Relaxed structures: Sr2Ni4SnSb3

One point defect at a time was put into Sr2Ni4SnSb3: Sn-on-Ni antisite (site 1 of 3); Sb vacancy (4-fold site). The perfect cell has 30 atoms. Its lattice was held, and the atoms relaxed.

Sr2Ni4SnSb3 (P-4m2), relaxed in r2SCAN:
{"group": "P-4m2", "cell": {"a": 4.462, "c": 10.318}, "sites": [["Ni", "1a", 0, 0, 0], ["Ni", "1b", 0.5, 0.5, 0], ["Ni", "2g", 0, 0.5, 0.3734], ["Sb", "1d", 0, 0, 0.5], ["Sb", "2g", 0, 0.5, 0.1242], ["Sn", "1c", 0.5, 0.5, 0.5], ["Sr", "2g", 0, 0.5, 0.7588]]}

Sr2Ni4SnSb3 (P-4m2), relaxed in PBEsol:
{"group": "P-4m2", "cell": {"a": 4.423, "c": 10.226}, "sites": [["Ni", "1a", 0, 0, 0], ["Ni", "1b", 0.5, 0.5, 0], ["Ni", "2g", 0, 0.5, 0.372], ["Sb", "1d", 0, 0, 0.5], ["Sb", "2g", 0, 0.5, 0.1244], ["Sn", "1c", 0.5, 0.5, 0.5], ["Sr", "2g", 0, 0.5, 0.759]]}

A neutral Sn-on-Ni antisite (site 1 of 3) in Sr2Ni4SnSb3 (P-4m2), 30-atom cell, relaxed in r2SCAN:
{"group": "C222", "cell": {"a": 6.31, "b": 18.929, "c": 10.318}, "sites": [["Ni", "2b", 0, 0.5, 0], ["Ni", "4g", 0, 0.165, 0], ["Ni", "4g", 0, 0.3296, 0], ["Ni", "4k", 0.25, 0.25, 0.3731], ["Ni", "8l", 0.2497, 0.4163, 0.6209], ["Sb", "2d", 0, 0, 0.5], ["Sb", "4h", 0, 0.3324, 0.5], ["Sb", "4k", 0.25, 0.25, 0.126], ["Sb", "8l", 0.2233, 0.4095, 0.8616], ["Sn", "2a", 0, 0, 0], ["Sn", "2c", 0, 0.5, 0.5], ["Sn", "4h", 0, 0.1679, 0.5], ["Sr", "4k", 0.25, 0.25, 0.7555], ["Sr", "8l", 0.2422, 0.0842, 0.2499]]}

A neutral Sn-on-Ni antisite (site 1 of 3) in Sr2Ni4SnSb3 (P-4m2), 30-atom cell, relaxed in PBEsol:
{"group": "C222", "cell": {"a": 6.256, "b": 18.767, "c": 10.226}, "sites": [["Ni", "2b", 0, 0.5, 0], ["Ni", "4g", 0, 0.1648, 0], ["Ni", "4g", 0, 0.3288, 0], ["Ni", "4k", 0.25, 0.25, 0.3723], ["Ni", "8l", 0.25, 0.4164, 0.6218], ["Sb", "2d", 0, 0, 0.5], ["Sb", "4h", 0, 0.3325, 0.5], ["Sb", "4k", 0.25, 0.25, 0.1268], ["Sb", "8l", 0.2216, 0.4091, 0.8615], ["Sn", "2a", 0, 0, 0], ["Sn", "2c", 0, 0.5, 0.5], ["Sn", "4h", 0, 0.1679, 0.5], ["Sr", "4k", 0.25, 0.25, 0.7552], ["Sr", "8l", 0.2412, 0.084, 0.2496]]}

A neutral Sb vacancy (4-fold site) in Sr2Ni4SnSb3 (P-4m2), 30-atom cell, relaxed in r2SCAN:
{"group": "C222", "cell": {"a": 6.31, "b": 18.929, "c": 10.318}, "sites": [["Ni", "2a", 0, 0, 0], ["Ni", "2b", 0, 0.5, 0], ["Ni", "4g", 0, 0.1667, 0], ["Ni", "4g", 0, 0.3334, 0], ["Ni", "4k", 0.25, 0.25, 0.3742], ["Ni", "8l", 0.2299, 0.412, 0.6307], ["Sb", "4h", 0, 0.3281, 0.5], ["Sb", "4k", 0.25, 0.25, 0.1247], ["Sb", "8l", 0.2496, 0.4167, 0.8759], ["Sn", "2c", 0, 0.5, 0.5], ["Sn", "4h", 0, 0.1583, 0.5], ["Sr", "4k", 0.25, 0.25, 0.7582], ["Sr", "8l", 0.2475, 0.0818, 0.2465]]}

A neutral Sb vacancy (4-fold site) in Sr2Ni4SnSb3 (P-4m2), 30-atom cell, relaxed in PBEsol:
{"group": "C222", "cell": {"a": 6.256, "b": 18.767, "c": 10.226}, "sites": [["Ni", "2a", 0, 0, 0], ["Ni", "2b", 0, 0.5, 0], ["Ni", "4g", 0, 0.1673, 0], ["Ni", "4g", 0, 0.3327, 0], ["Ni", "4k", 0.25, 0.25, 0.374], ["Ni", "8l", 0.231, 0.4127, 0.6316], ["Sb", "4h", 0, 0.3286, 0.5], ["Sb", "4k", 0.25, 0.25, 0.126], ["Sb", "8l", 0.2497, 0.4164, 0.8764], ["Sn", "2c", 0, 0.5, 0.5], ["Sn", "4h", 0, 0.158, 0.5], ["Sr", "4k", 0.25, 0.25, 0.7578], ["Sr", "8l", 0.2477, 0.0816, 0.2457]]}
